Relaxed structures: CuInO2

Films of CuInO2 with (11-20) faces were cut to different thicknesses. Each has the bulk's composition, and bare surfaces. Indices refer to the conventional cell of the ordered crystal (P3m1). The in-plane lattice was held at the bulk's, and all atoms relaxed.

The (11-20) surface of CuInO2 (P3m1), 3.4 Å film, relaxed in PBEsol:
8
Lattice="5.35 0 0 0 5.9302 0 0 0 14.7149" pbc="T T F"
O 3.113 4.845 6.253
O 0.919 3.002 6.843
In 5.089 4.643 6.883
Cu 2.86 3.324 7.314
Cu 2.86 0.359 7.401
In 5.089 1.678 7.832
O 0.919 0.037 7.872
O 3.113 1.88 8.462

The (11-20) surface of CuInO2 (P3m1), 5.1 Å film, relaxed in PBEsol:
12
Lattice="5.35 0 0 0 5.9302 0 0 0 16.4297" pbc="T T F"
O 3.163 5.018 6.404
In 5.228 4.799 6.455
O 0.83 2.991 6.619
Cu 2.808 3.273 7.005
O 3.193 1.786 8.215
In 5.333 1.94 8.215
Cu 2.756 5.703 8.215
O 0.604 5.849 8.215
Cu 2.808 3.273 9.425
O 0.83 2.991 9.811
In 5.228 4.799 9.975
O 3.163 5.018 10.025

The (11-20) surface of CuInO2 (P3m1), 6.9 Å film, relaxed in PBEsol:
16
Lattice="5.35 0 0 0 5.9302 0 0 0 18.1446" pbc="T T F"
In 5.294 4.868 6.349
O 3.221 4.983 6.578
O 0.901 3.064 6.706
Cu 2.818 3.304 7.202
In 5.29 1.944 8.125
Cu 2.671 5.813 8.243
O 0.58 5.868 8.201
O 3.187 1.784 8.257
Cu 2.671 2.847 9.902
O 0.58 2.903 9.944
O 3.187 4.749 9.888
In 5.29 4.909 10.02
Cu 2.818 0.339 10.942
O 0.901 0.099 11.438
O 3.221 2.018 11.566
In 5.294 1.903 11.795

The (11-20) surface of CuInO2 (P3m1), 8.6 Å film, relaxed in PBEsol:
20
Lattice="5.35 0 0 0 5.9302 0 0 0 19.8595" pbc="T T F"
In 0.033 4.952 6.283
O 3.29 4.945 6.64
O 0.923 3.111 6.744
Cu 2.822 3.301 7.277
In 5.262 1.952 8.075
Cu 2.717 5.824 8.243
O 0.606 5.901 8.243
O 3.161 1.78 8.358
O 0.498 2.873 9.93
Cu 2.726 2.922 9.93
O 3.117 4.863 9.93
In 5.235 4.882 9.93
O 3.161 1.78 11.502
Cu 2.717 5.824 11.616
O 0.606 5.901 11.617
In 5.262 1.952 11.784
Cu 2.822 3.301 12.583
O 0.923 3.111 13.115
O 3.29 4.945 13.22
In 0.033 4.952 13.576
